Magnetic moments of Ca4AuMnO6 (Cmcm)

The starting structure is that of Ba4AgAuO6 (Cmcm), with Ag replaced by Mn, and Ba replaced by Ca.

Method
VASP relaxed the atoms and the lattice in PBE+U, with PBE PAW potentials (O, Ca_pv, Mn_pv, Au), a 520 eV cutoff, Gaussian smearing of 0.05 eV, U = 3.9 eV on Mn d and 5×5×2 k-points along the computed cell's own vectors. r2SCAN was run once at that geometry, with no U, from the same starting spins. The spins are collinear and spin–orbit coupling is left out, so no moment has an orbital part. An atom's moment is the part within a sphere round it, so the atoms' moments needn't add up to the cell's. In a test, such moments on V to Ni lay typically 0.2 to 0.4 μB from measured ordered moments. In a test, a search of spin orders like the one below ended with antiparallel spins for three in four known antiferromagnets, and with parallel ones for seven in eight ferromagnets.

Computing times, on virtual CPUs of a shared Intel Xeon server
Method | k-points | Work | Runs | Total CPU time
PBE+U (VASP) | 5×5×2 | 1 cell of 24 atoms, relaxed | 6 | 3.1 h
r2SCAN (VASP) | 5×5×2 | 1 cell of 24 atoms, fixed geometry | 1 | 93 min
A total includes any relaxation, mostly from another method's geometry, and further runs for band edges, spin states, other properties or references, whose cells and meshes can differ.

A machine-learned potential finds that the relaxed structure, once disturbed, distorts and gains about 54 meV per atom or more. The PBE+U formation energy is against the pure elements, each relaxed by the same method but with no U on Mn. It includes the fitted corrections of Wang et al. (2021) that the Materials Project uses: −0.687 eV for each O and −1.668 eV for each Mn. In a test on known compounds, such values lay typically 0.05 eV per atom from measured enthalpies, and over 0.18 in one case of ten. It doesn't show whether the crystal is stable against other compounds.

Results
Property | Method and value
Net spin moment of the 24-atom cell | PBE+U gives 8.00 μB, r2SCAN gives 8.00 μB
Formation energy | PBE+U gives −2.461 eV/atom
Volume | PBE+U gives 14.23 Å³ per atom

In PBE+U the state given has parallel spins, and a gap at the computed k-points. Its spins started with sizes of 5 μB on Mn. The crystal was first relaxed from a start with parallel spins, and one other pattern of signs was then tried at that geometry. The first state is the one given. The other had antiparallel spins that cancel, and lay 207 meV per atom of Mn above it. An order that wasn't tried may lie lower. The relaxation kept the symmetry of the atoms and their starting spins. Any distortions of under 0.02 Å were then averaged out.

Structure
The crystal is orthorhombic, Cmcm (No. 63), with a = 12.242 Å, b = 5.267 Å, c = 10.591 Å. These and the sites are of the conventional cell, and the computed one has 24 atoms.

Element | Site | Position | Spin moment in PBE+U (μB) | Spin moment in r2SCAN (μB)
O | 8g | 0.1627, 0.3610, 1/4 | −0.01 | 0.02
O | 8e | 0.1706, 0, 0 | −0.05 | −0.05
O | 8f | 0, 0.6661, 0.1201 | −0.07 | −0.04
Ca | 8g | 0.1539, 0.0869, 3/4 | 0.02 | 0.03
Ca | 8e | 0.3526, 0, 0 | 0.00 | 0.00
Mn | 4c | 0, 0.3973, 1/4 | 4.20 | 3.97
Au | 4a | 0, 0, 0 | −0.29 | −0.28